Crystal record: LuFe2Ga (Pnma)

The starting structure is that of GdPd2Ga (Pnma), with Pd replaced by Fe, and Gd replaced by Lu.

Method
VASP relaxed the atoms and the lattice in PBE, with PBE PAW potentials (Fe_pv, Ga_d, Lu_3), a 520 eV cutoff, Gaussian smearing of 0.1 eV and 4×4×5 k-points along the computed cell's own vectors. The spins are collinear and spin–orbit coupling is left out, so no moment has an orbital part. An atom's moment is the part within a sphere round it, so the atoms' moments needn't add up to the cell's. In a test, such moments on V to Ni lay typically 0.2 to 0.4 μB from measured ordered moments. In a test, a search of spin orders like the one below ended with antiparallel spins for three in four known antiferromagnets, and with parallel ones for seven in eight ferromagnets.

Computing times, on virtual CPUs of a shared Intel Xeon server
Method | k-points | Work | Runs | Total CPU time
PBE (VASP) | 4×4×5 | 1 cell of 16 atoms, relaxed | 8 | 5.4 h
A total includes any relaxation, mostly from another method's geometry, and further runs for band edges, spin states, other properties or references, whose cells and meshes can differ.

A machine-learned potential finds that the relaxed structure, once disturbed, distorts and gains about 113 meV per atom or more. The PBE formation energy is against the pure elements, each relaxed by the same method, and has no fitted corrections. In a test on known compounds, such values lay typically 0.05 eV per atom from measured enthalpies, and over 0.18 in one case of ten. It doesn't show whether the crystal is stable against other compounds.

Structure
The crystal is orthorhombic (Pnma). Its 16-atom cell in fractional coordinates:
a, b, c = 7.125, 6.889, 5.361 Å; α, β, γ = 90°, 90°, 90°
Fe 0.3373 0.5666 0.9212
Fe 0.8373 0.9334 0.5788
Fe 0.6627 0.0666 0.0788
Fe 0.1627 0.4334 0.4212
Fe 0.6627 0.4334 0.0788
Fe 0.1627 0.0666 0.4212
Fe 0.3373 0.9334 0.9212
Fe 0.8373 0.5666 0.5788
Ga 0.1324 0.75 0.6387
Ga 0.6324 0.75 0.8613
Ga 0.8676 0.25 0.3613
Ga 0.3676 0.25 0.1387
Lu 0.4816 0.75 0.3623
Lu 0.9816 0.75 0.1377
Lu 0.5184 0.25 0.6377
Lu 0.0184 0.25 0.8623

Spin moments in μB, in the same order of atoms:
PBE: 2.25 2.25 2.25 2.25 2.25 2.25 2.25 2.25 −0.08 −0.08 −0.08 −0.08 −0.24 −0.24 −0.24 −0.24

Results
Net spin moment of the 16-atom cell: PBE gives 16.37 μB
Formation energy: PBE gives −0.145 eV/atom
Volume: PBE gives 16.45 Å³ per atom

In PBE the state given has parallel spins, and no gap or one of under 0.1 eV. Its spins started with sizes of 3 μB on Fe. The crystal was first relaxed from a start with parallel spins, and two other patterns of signs were then tried at that geometry. The first state is the one given. The nearest other had antiparallel spins that cancel, and lay 102 meV per atom of Fe above it. An order that wasn't tried may lie lower. The relaxation kept the symmetry of the atoms and their starting spins. Any distortions of under 0.02 Å were then averaged out.